Relaxed structures: ScZnCrO4

One point defect at a time was put into ScZnCrO4: Cr-on-Sc antisite; Zn-on-Cr antisite; Sc-on-Zn antisite. The perfect cell has 28 atoms. Its lattice was held, and the atoms relaxed.

A neutral Cr-on-Sc antisite in ScZnCrO4 (Imma), 28-atom cell, spin-polarized, relaxed in r2SCAN:
28
Lattice="5.9286 0 0 0 -6.1279 0 0 0 -8.5013" pbc="T T T"
O 1.405 -1.528 -8.369
O 4.522 -1.528 -8.365
Zn 2.963 -4.583 -7.431
O 5.923 -2.893 -6.38
Cr 1.483 -1.511 -6.358
Cr 4.434 -1.505 -6.351
O 5.924 -0.153 -6.404
O 2.962 -2.886 -6.336
O 2.956 -0.125 -6.263
Zn 5.926 -4.623 -5.284
O 1.605 -1.467 -4.367
O 4.326 -1.471 -4.358
Sc 2.964 -3.064 -4.251
Cr 2.964 0 -4.251
O 1.603 -4.657 -4.143
O 4.323 -4.661 -4.135
Zn 0.003 -1.505 -3.217
O 2.973 -6.003 -2.238
Cr 1.495 -4.623 -2.151
O 2.967 -3.242 -2.165
O 0.004 -5.975 -2.097
Cr 4.446 -4.617 -2.144
O 0.005 -3.235 -2.121
Zn 2.966 -1.544 -1.07
O 1.406 -4.6 -0.137
O 4.524 -4.599 -0.132
Sc 0 -3.064 0
Sc 0 0 0

A neutral Cr-on-Sc antisite in ScZnCrO4 (Imma), 28-atom cell, spin-polarized, relaxed in r2SCAN+rVV10:
28
Lattice="5.911 0 0 0 -6.113 0 0 0 -8.4795" pbc="T T T"
O 1.403 -1.525 -8.348
O 4.506 -1.524 -8.344
Zn 2.954 -4.573 -7.408
O 5.905 -2.887 -6.362
O 5.906 -0.15 -6.386
O 2.953 -2.88 -6.322
Cr 1.478 -1.507 -6.342
Cr 4.421 -1.501 -6.334
O 2.947 -0.123 -6.248
Zn 5.908 -4.61 -5.273
O 1.599 -1.463 -4.355
O 4.315 -1.467 -4.346
Sc 2.955 -3.057 -4.24
Cr 2.955 0 -4.24
O 4.312 -4.65 -4.125
O 1.596 -4.646 -4.134
Zn 0.003 -1.503 -3.206
O 2.964 -5.99 -2.231
O 2.958 -3.233 -2.158
O 0.005 -5.963 -2.094
Cr 1.49 -4.612 -2.145
Cr 4.433 -4.606 -2.138
O 0.006 -3.226 -2.117
Zn 2.957 -1.54 -1.071
O 1.405 -4.589 -0.136
O 4.508 -4.588 -0.131
Sc 0 -3.057 0
Sc 0 0 0

A neutral Zn-on-Cr antisite in ScZnCrO4 (Imma), 28-atom cell, spin-polarized, relaxed in r2SCAN:
{"group": "P2/m", "cell": {"a": 5.929, "b": 6.128, "c": 8.501, "beta": 90.0}, "sites": [["Cr", "1c", 0, 0, 0.5], ["Cr", "1e", 0.5, 0.5, 0], ["Cr", "1g", 0.5, 0, 0.5], ["O", "2m", 0.0108, 0, 0.2639], ["O", "2m", 0.4834, 0, 0.2702], ["O", "2n", 0.0166, 0.5, 0.2448], ["O", "2n", 0.4862, 0.5, 0.2332], ["O", "4o", 0.2519, 0.2218, 0.4968], ["O", "4o", 0.2695, 0.2727, 0.0032], ["Sc", "4o", 0.2464, 0.251, 0.2487], ["Zn", "1b", 0, 0.5, 0], ["Zn", "2m", 0.2587, 0, 0.8725], ["Zn", "2n", 0.2509, 0.5, 0.6256]]}

A neutral Zn-on-Cr antisite in ScZnCrO4 (Imma), 28-atom cell, spin-polarized, relaxed in PBEsol:
{"group": "P2/m", "cell": {"a": 5.862, "b": 6.121, "c": 8.466, "beta": 90.0}, "sites": [["Cr", "1c", 0, 0, 0.5], ["Cr", "1e", 0.5, 0.5, 0], ["Cr", "1g", 0.5, 0, 0.5], ["O", "2m", 0.0098, 0, 0.2676], ["O", "2m", 0.4851, 0, 0.2721], ["O", "2n", 0.0189, 0.5, 0.2501], ["O", "2n", 0.4882, 0.5, 0.232], ["O", "4o", 0.252, 0.2202, 0.4974], ["O", "4o", 0.2658, 0.27, 0.0038], ["Sc", "4o", 0.2468, 0.2511, 0.2475], ["Zn", "1b", 0, 0.5, 0], ["Zn", "2m", 0.258, 0, 0.8745], ["Zn", "2n", 0.2508, 0.5, 0.6235]]}

A neutral Zn-on-Cr antisite in ScZnCrO4 (Imma), 28-atom cell, spin-polarized, relaxed in r2SCAN+rVV10:
{"group": "P2/m", "cell": {"a": 5.911, "b": 6.113, "c": 8.48, "beta": 90.0}, "sites": [["Cr", "1b", 0, 0.5, 0], ["Cr", "1e", 0.5, 0.5, 0], ["Cr", "1g", 0.5, 0, 0.5], ["O", "2m", 0.0159, 0, 0.2554], ["O", "2m", 0.4865, 0, 0.267], ["O", "2n", 0.0103, 0.5, 0.2361], ["O", "2n", 0.4834, 0.5, 0.2303], ["O", "4o", 0.2517, 0.2777, 0.003], ["O", "4o", 0.2694, 0.2274, 0.4972], ["Sc", "4o", 0.2462, 0.2491, 0.2513], ["Zn", "1c", 0, 0, 0.5], ["Zn", "2m", 0.2509, 0, 0.875], ["Zn", "2n", 0.2587, 0.5, 0.6271]]}

A neutral Sc-on-Zn antisite in ScZnCrO4 (Imma), 28-atom cell, spin-polarized, relaxed in r2SCAN:
28
Lattice="5.9286 0 0 0 -6.1279 0 0 0 -8.5013" pbc="T T T"
Sc 0 -6.118 -8.466
Sc 0 -3.074 -8.466
O 1.394 -1.532 -8.385
O 4.535 -1.532 -8.384
Zn 2.965 -4.596 -7.442
O 0 -2.908 -6.395
O 2.964 -2.92 -6.351
Cr 1.495 -1.532 -6.399
Cr 4.433 -1.532 -6.399
O 0 -0.155 -6.395
O 2.964 -0.144 -6.351
Zn 0 -4.596 -5.345
O 1.57 -1.532 -4.38
O 4.358 -1.532 -4.38
Sc 2.964 -6.101 -4.273
Sc 2.964 -3.09 -4.273
O 1.557 -4.596 -4.133
O 4.372 -4.596 -4.133
Sc 0 -1.532 -3.172
O 2.965 -6.007 -2.177
O 2.965 -3.185 -2.177
O 5.928 -5.991 -2.075
Cr 1.504 -4.596 -2.11
Cr 4.424 -4.596 -2.11
O 5.928 -3.2 -2.075
Zn 2.965 -1.532 -1.046
O 1.401 -4.596 -0.115
O 4.528 -4.596 -0.115

A neutral Sc-on-Zn antisite in ScZnCrO4 (Imma), 28-atom cell, spin-polarized, relaxed in PBEsol:
28
Lattice="5.8624 0 0 0 -6.1207 0 0 0 -8.4656" pbc="T T T"
Sc 0 -6.11 -8.425
Sc 0 -3.071 -8.425
O 1.383 -1.53 -8.344
O 4.48 -1.53 -8.344
Zn 2.931 -4.59 -7.401
O 0 -2.901 -6.362
Cr 1.482 -1.53 -6.371
Cr 4.381 -1.53 -6.371
O 0 -0.159 -6.362
O 2.931 -2.918 -6.331
O 2.931 -0.142 -6.331
Zn 0 -4.59 -5.334
O 1.547 -1.53 -4.364
O 4.316 -1.53 -4.364
Sc 2.931 -6.093 -4.26
Sc 2.931 -3.088 -4.26
O 1.536 -4.59 -4.11
O 4.327 -4.59 -4.11
Sc 0 -1.53 -3.149
O 2.931 -5.993 -2.16
O 2.931 -3.188 -2.16
O 0 -5.974 -2.072
Cr 1.491 -4.59 -2.102
Cr 4.371 -4.59 -2.102
O 0 -3.207 -2.072
Zn 2.931 -1.53 -1.049
O 1.391 -4.59 -0.124
O 4.472 -4.59 -0.124
